Relaxed structures: InGaAlN3

Films of InGaAlN3 with (11-20) faces were cut to different thicknesses. Each has the bulk's composition, and bare surfaces. Indices refer to the conventional cell of the ordered crystal (P3m1). The in-plane lattice was held at the bulk's, and all atoms relaxed.

The (11-20) surface of InGaAlN3 (P3m1), 4.9 Å film, relaxed in PBE (VASP):
18
Lattice="8.1462 0 0 0 5.7046 0 0 0 16.2935" pbc="T T F"
N 7.28 0.936 6.262
In 0.094 2.762 6.475
N 4.652 4.832 6.535
N 2.159 2.979 6.608
Ga 5.459 0.799 6.696
Al 2.876 4.638 6.783
N 2.154 0.114 8.147
In 8.108 0.057 8.147
Al 2.747 1.974 8.147
N 4.673 1.962 8.147
Ga 5.348 3.827 8.147
N 7.282 3.812 8.147
Al 2.876 4.638 9.511
Ga 5.459 0.799 9.598
N 2.159 2.979 9.685
In 0.094 2.762 9.819
N 4.652 4.832 9.758
N 7.28 0.936 10.032

The (11-20) surface of InGaAlN3 (P3m1), 6.6 Å film, relaxed in PBE (VASP):
24
Lattice="8.1462 0 0 0 5.7046 0 0 0 17.9403" pbc="T T F"
N 7.269 0.915 6.213
In 0.086 2.736 6.465
N 4.661 4.824 6.59
N 2.137 2.998 6.676
Ga 5.469 0.794 6.761
Al 2.894 4.631 6.889
In 8.145 0.036 8.027
N 4.678 1.939 8.134
Al 2.762 1.954 8.104
Ga 5.366 3.798 8.087
N 7.3 3.794 8.098
N 2.183 0.105 8.165
N 7.3 0.942 9.842
N 2.183 2.957 9.775
Al 2.762 4.806 9.837
N 4.678 4.791 9.806
Ga 5.366 0.945 9.853
In 8.145 2.888 9.913
Al 2.894 1.779 11.051
Ga 5.469 3.646 11.179
N 2.137 0.145 11.264
N 4.661 1.971 11.351
In 0.086 5.589 11.475
N 7.269 3.768 11.727

The (11-20) surface of InGaAlN3 (P3m1), 8.2 Å film, relaxed in PBE (VASP):
30
Lattice="8.1462 0 0 0 5.7046 0 0 0 19.5871" pbc="T T F"
N 7.263 0.909 6.173
In 0.099 2.718 6.421
N 4.653 4.823 6.593
Ga 5.469 0.788 6.749
N 2.142 2.979 6.71
Al 2.894 4.618 6.906
In 8.135 0.034 8.002
N 7.297 3.793 8.035
Ga 5.363 3.809 8.124
N 2.177 0.091 8.202
Al 2.77 1.95 8.167
N 4.689 1.934 8.153
N 7.308 0.942 9.794
Ga 5.355 0.954 9.794
In 0.032 2.899 9.794
N 2.241 2.909 9.794
Al 2.775 4.796 9.794
N 4.692 4.767 9.794
N 2.177 0.091 11.385
Al 2.77 1.95 11.42
N 4.689 1.934 11.434
Ga 5.363 3.809 11.463
In 8.135 0.034 11.585
N 7.297 3.793 11.552
Al 2.894 4.618 12.682
Ga 5.469 0.788 12.838
N 2.142 2.979 12.878
N 4.653 4.823 12.994
In 0.099 2.718 13.166
N 7.263 0.909 13.414

The (11-20) surface of InGaAlN3 (P3m1), 9.9 Å film, relaxed in PBE (VASP):
36
Lattice="8.1462 0 0 0 5.7046 0 0 0 21.2339" pbc="T T F"
N 7.251 0.904 6.147
In 0.098 2.708 6.402
N 4.647 4.823 6.61
N 2.135 2.973 6.74
Ga 5.464 0.79 6.757
Al 2.892 4.611 6.937
In 8.144 0.023 7.959
N 7.297 3.79 8.005
Ga 5.367 3.801 8.121
N 2.18 0.082 8.231
Al 2.77 1.939 8.188
N 4.687 1.931 8.162
N 7.31 0.944 9.735
Ga 5.361 0.955 9.821
In 0.026 2.897 9.764
N 2.233 2.909 9.825
Al 2.79 4.791 9.849
N 4.702 4.765 9.807
N 2.233 0.057 11.409
Al 2.79 1.939 11.385
N 4.702 1.912 11.427
Ga 5.361 3.807 11.413
In 0.026 0.045 11.47
N 7.31 3.796 11.499
N 2.18 2.935 13.003
Al 2.77 4.791 13.046
Ga 5.367 0.949 13.113
N 4.687 4.784 13.072
N 7.297 0.938 13.229
In 8.144 2.875 13.275
Al 2.892 1.759 14.297
N 2.135 0.121 14.494
Ga 5.464 3.643 14.477
N 4.647 1.971 14.624
In 0.098 5.56 14.832
N 7.251 3.757 15.087
